Relaxed structures: NbMnPb2Si2

In NbMnPb2Si2, every Nb atom was replaced by Ti, Hf or Ta. Each began in the structure of NbMnPb2Si2, and the atoms and the lattice relaxed within its symmetry.

HfMnPb2Si2 (C2/m), held on the lattice of NbMnPb2Si2, spin-polarized, relaxed in PBEsol (GPAW):
{"group": "C2/m", "cell": {"a": 8.966, "b": 3.564, "c": 7.482, "beta": 107.81}, "sites": [["Hf", "2c", 0, 0, 0.5], ["Mn", "2a", 0, 0, 0], ["Pb", "4i", 0.1565, 0.5, 0.8303], ["Si", "4i", 0.1834, 0.5, 0.3887]]}
